Relaxed structures: Ba2CuF6

In Ba2CuF6, a fraction x of the Cu atoms was replaced by Cr. Every composition used one cell of 18 atoms with 2 of these sites, and the atoms and the lattice relaxed.

Ba2CuF6 (Cmce), spin-polarized, relaxed in HSE06 (VASP):
{"group": "Cmce", "cell": {"a": 15.932, "b": 5.844, "c": 5.983}, "sites": [["Ba", "8d", 0.1517, 0, 0.5], ["Cu", "4a", 0, 0, 0], ["F", "8d", 0.1181, 0, 0], ["F", "8e", 0.25, 0.2481, 0.25], ["F", "8f", 0, 0.2087, 0.6571]]}

Ba2CuF6 (Cmce), spin-polarized, relaxed in PBEsol (Quantum ESPRESSO):
{"group": "Cmce", "cell": {"a": 15.741, "b": 5.805, "c": 5.896}, "sites": [["Ba", "8d", 0.15, 0, 0.5], ["Cu", "4a", 0, 0, 0], ["F", "8d", 0.1196, 0, 0], ["F", "8e", 0.25, 0.2479, 0.25], ["F", "8f", 0, 0.2124, 0.6703]]}

Ba4CrCuF12 (C2/m), spin-polarized, unstable to distortion according to a learned potential, relaxed in PBEsol (Quantum ESPRESSO):
{"group": "C2/m", "cell": {"a": 6.017, "b": 15.496, "c": 6.017, "beta": 90.01}, "sites": [["Ba", "4g", 0, 0.3474, 0], ["Ba", "4h", 0, 0.1526, 0.5], ["Cr", "2a", 0, 0, 0], ["Cu", "2d", 0, 0.5, 0.5], ["F", "4g", 0, 0.1225, 0], ["F", "4h", 0, 0.3818, 0.5], ["F", "4i", 0.1197, 0, 0.2937], ["F", "4i", 0.2062, 0.5, 0.1196], ["F", "8j", 0.2478, 0.25, 0.7497]]}

Ba2CrF6 (Cmce), spin-polarized, unstable to distortion according to a learned potential, relaxed in HSE06 (VASP):
{"group": "Cmce", "cell": {"a": 16.015, "b": 5.931, "c": 6.051}, "sites": [["Ba", "8d", 0.1543, 0, 0.5], ["Cr", "4a", 0, 0, 0], ["F", "8d", 0.122, 0, 0], ["F", "8e", 0.25, 0.2483, 0.25], ["F", "8f", 0, 0.1979, 0.6441]]}

Ba2CrF6 (Cmce), spin-polarized, unstable to distortion according to a learned potential, relaxed in PBEsol (Quantum ESPRESSO):
{"group": "Cmce", "cell": {"a": 15.815, "b": 5.9, "c": 5.988}, "sites": [["Ba", "8d", 0.1529, 0, 0.5], ["Cr", "4a", 0, 0, 0], ["F", "8d", 0.1223, 0, 0], ["F", "8e", 0.25, 0.2481, 0.25], ["F", "8f", 0, 0.2012, 0.6463]]}

Ba2CrF6 (Cmce), spin-polarized, unstable to distortion according to a learned potential, relaxed in r2SCAN (VASP):
{"group": "Cmce", "cell": {"a": 15.95, "b": 5.905, "c": 5.97}, "sites": [["Ba", "8d", 0.153, 0, 0.5], ["Cr", "4a", 0, 0, 0], ["F", "8d", 0.1227, 0, 0], ["F", "8e", 0.25, 0.2482, 0.25], ["F", "8f", 0, 0.1996, 0.6516]]}
